Magnetic moments of Sr3CrO5 (I4/mcm)

The starting structure is that of Ba3CrO5 (I4/mcm), with Ba replaced by Sr.

VASP relaxed the atoms and the lattice in PBE+U, with PBE PAW potentials (O, Cr_pv, Sr_sv), a 520 eV cutoff, Gaussian smearing of 0.05 eV, U = 3.7 eV on Cr d and 5×5×5 k-points along the computed cell's own vectors. r2SCAN was run once at that geometry, with no U, from the same starting spins. Its potential for Cr has the 3p shell in the core. The spins are collinear and spin–orbit coupling is left out, so no moment has an orbital part. An atom's moment is the part within a sphere round it, so the atoms' moments needn't add up to the cell's. In a test, such moments on V to Ni lay typically 0.2 to 0.4 μB from measured ordered moments. In a test, a search of spin orders like the one below ended with antiparallel spins for three in four known antiferromagnets, and with parallel ones for seven in eight ferromagnets.

Computing times, on virtual CPUs of a shared Intel Xeon server
Method | k-points | Work | Runs | Total CPU time
PBE+U (VASP) | 5×5×5 | 1 cell of 18 atoms, relaxed | 3 | 47 min
r2SCAN (VASP) | 5×5×5 | 1 cell of 18 atoms, fixed geometry | 1 | 40 min
A total includes any relaxation, mostly from another method's geometry, and further runs for band edges, spin states, other properties or references, whose cells and meshes can differ.

The PBE+U formation energy is against the pure elements, each relaxed by the same method but with no U on Cr. It includes the fitted corrections of Wang et al. (2021) that the Materials Project uses: −0.687 eV for each O and −1.999 eV for each Cr. In a test on known compounds, such values lay typically 0.05 eV per atom from measured enthalpies, and over 0.18 in one case of ten. It doesn't show whether the crystal is stable against other compounds.

Net spin moment of the 18-atom cell: PBE+U gives 4.00 μB, r2SCAN gives 4.00 μB
Formation energy: PBE+U gives −2.813 eV/atom
Volume: PBE+U gives 15.36 Å³ per atom

In PBE+U the state given has parallel spins, and a gap at the computed k-points. Its spins started with sizes of 4 μB on Cr. The crystal was first relaxed from a start with parallel spins, and one other pattern of signs was then tried at that geometry. The first state is the one given. The other had antiparallel spins that cancel, and lay within 1 meV per atom of Cr of it, above or below. So small a difference leaves the true order open. The relaxation kept the symmetry of the atoms and their starting spins. Any distortions of under 0.02 Å were then averaged out.

The crystal is tetragonal (I4/mcm). Its 18-atom cell in extended XYZ format, in Å:
18
Lattice="-3.4783 3.4783 5.7113 3.4783 -3.4783 5.7113 3.4783 3.4783 -5.7113" pbc="T T T"
O 0 0 0
O 0 0 5.711
O -0.987 2.491 1.739
O 2.491 -0.987 3.973
O 4.465 0.987 3.973
O -0.987 4.465 3.973
O 0.987 2.491 3.973
O 4.465 -0.987 1.739
O 2.491 0.987 1.739
O 0.987 4.465 1.739
Cr 3.478 0 2.856
Cr 0 3.478 2.856
Sr 0 0 8.567
Sr 0 0 2.856
Sr 1.256 2.223 0
Sr 2.223 1.256 5.711
Sr 4.734 1.256 0
Sr -1.256 2.223 5.711

Spin moments in μB, in the same order of atoms:
PBE+U: 0.00 0.00 0.00 0.00 0.00 0.00 0.00 0.00 0.00 0.00 1.93 1.93 0.00 0.00 0.00 0.00 0.00 0.00
r2SCAN: 0.01 0.01 0.02 0.02 0.02 0.02 0.02 0.02 0.02 0.02 1.80 1.80 0.00 0.00 0.00 0.00 0.00 0.00